Relaxed structures: Co4Pd3

In Co4Pd3, every Pd atom was replaced by Ni, Cu or Ag. Each began in the structure of Co4Pd3, and the atoms and the lattice relaxed within its symmetry.

Co4Cu3 (I4/mmm), held on the lattice of Co4Pd3, spin-polarized, relaxed in PBEsol (VASP):
{"group": "I4/mmm", "cell": {"a": 2.628, "c": 24.93}, "sites": [["Co", "4e", 0, 0, 0.1364], ["Co", "4e", 0, 0, 0.4254], ["Cu", "2a", 0, 0, 0], ["Cu", "4e", 0, 0, 0.2881]]}
